Hexagonal YZnAl from first principles

This crystal was modelled from NdCuAl (P-62m) by replacing Cu by Zn, then replacing Nd by Dy, then replacing Dy by Y.

How was it computed?
PBEsol: plane-wave DFT (VASP), gave the structure
MACE-MPA-0: machine-learned potential, relaxed for itself
r2SCAN: meta-GGA DFT (VASP), relaxed for itself
mBEEF: meta-GGA DFT (VASP), at the PBEsol geometry

Computing times, on virtual CPUs of a shared Intel Xeon server
Method | k-points | One run
PBEsol (VASP) | 6×6×8 | 35 s on 8 CPUs
r2SCAN (VASP) | 6×6×8 | 75 s on 16 CPUs
mBEEF (VASP) | 6×6×8 | 8.5 min on 2 CPUs
MACE-MPA-0 | n/a | under 1 s on 1 CPU
One run is the wall time to compute the 9-atom cell from scratch, at fixed geometry with those k-points, plus any analysis of its bands, orbitals and charges, which differs between methods.

mBEEF is a meta-GGA that was fitted to molecules, solids and adsorption together. The density of states is a broadened average over interpolated bands, and can be 20% or more from the value at the Fermi level itself.

Where are the atoms?
data_YZnAl
_symmetry_space_group_name_H-M 'P-62m'
_symmetry_Int_Tables_number 189
_cell_length_a 6.944
_cell_length_b 6.944
_cell_length_c 4.227
_cell_angle_alpha 90
_cell_angle_beta 90
_cell_angle_gamma 120
loop_
_atom_site_label
_atom_site_fract_x
_atom_site_fract_y
_atom_site_fract_z
Al1 0 0.7576 0.5
Zn1 0 0 0
Zn2 0.3333 0.6667 0.5
Y1 0 0.4172 0

What is known of its stability?
At 0 K, MACE-MPA-0 finds no imaginary vibration in a supercell of 18 atoms.

What does the calculation predict?
Property | PBEsol | MACE-MPA-0 | r2SCAN | mBEEF
Formation energy (eV/atom) | −0.475 | −0.460 | −0.518 | n/a
Volume per atom (Å³) | 19.61 | 20.40 | 20.09 | n/a
Bulk modulus (GPa) | n/a | 72 | n/a | n/a
Density of states within 0.4 eV of E_F (states/eV per atom) | 0.48 | n/a | 0.41 | 0.43

It has no band gap in PBEsol.